Tetragonal Tl2TcFCl5 from first principles

This crystal was modelled from K2TcFCl5 (I4mm) by replacing K by Cs, then replacing Cs by Tl.

How was it computed?
Our DFT code relaxed the cell in r2SCAN, with our DFT code's soft PAW datasets, plane waves to 500 eV, Gaussian smearing of 0.1 eV. A copy was also relaxed with PBEsol (our DFT code) and the machine-learned potential PET-MAD-S 1.6.

Computing times, on virtual CPUs of a shared AMD EPYC server
Method | k-points | One run
r2SCAN (our DFT code) | 6×6×6 | 86 s on 1 CPU
r2SCAN (VASP) | 6×6×6 | not given
PBEsol (our DFT code) | 6×6×6 | 54 s on 1 CPU
mBEEF (VASP) | 6×6×6 | not given
r2SCAN+SOC (our DFT code) | 6×6×6 | 75 s on 2 CPUs
PET-MAD-S 1.6 | n/a | under 1 s on 1 CPU
One run is the wall time to compute the 9-atom cell from scratch, at fixed geometry with those k-points, plus any analysis of its bands, orbitals and charges, which differs between methods.

A machine-learned potential finds that this structure, once disturbed, distorts and gains at least 7 meV per atom. The density of states is a broadened average over interpolated bands, and can be 20% or more from the value at the Fermi level itself. A review of the runs doubts the density of states, as the average over energy may be far from the value at the Fermi level itself, and can even change the other way.

Where are the atoms?
The crystal is tetragonal (I4mm). Its primitive cell in extended XYZ format, in Å:
9
Lattice="-3.5369 3.5369 4.5306 3.5369 -3.5369 4.5306 3.5369 3.5369 -4.5306" pbc="T T T"
F 0 0 4.897
Cl 0 0 0.026
Cl -1.668 1.668 6.777
Cl 1.668 1.668 6.777
Cl 1.668 -1.668 6.777
Cl 1.869 1.869 2.246
Tl 0 3.537 0.006
Tl 3.537 0 0.006
Tc 0 0 6.797

What does the calculation predict?
Method | Formation energy (eV/atom) | Volume per atom (Å³) | Density of states within 0.4 eV of E_F (states/eV per atom)
r2SCAN | −1.194 | 25.19 | 0.84
PBEsol | −1.025 | 23.88 | 0.82
PET-MAD-S 1.6 | −1.211 | 25.24 | n/a

It has no band gap in r2SCAN, and the states at the Fermi level are mainly Tc d. The hybrid HSE06 in our DFT code has no result, as its electronic state failed the program's own checks. The hybrid HSE06 in the program VASP has no result, as it failed a test of convergence.

What is known of its stability?
At 0 K, PET-MAD-S 1.6 finds a vibration that is very soft or unstable.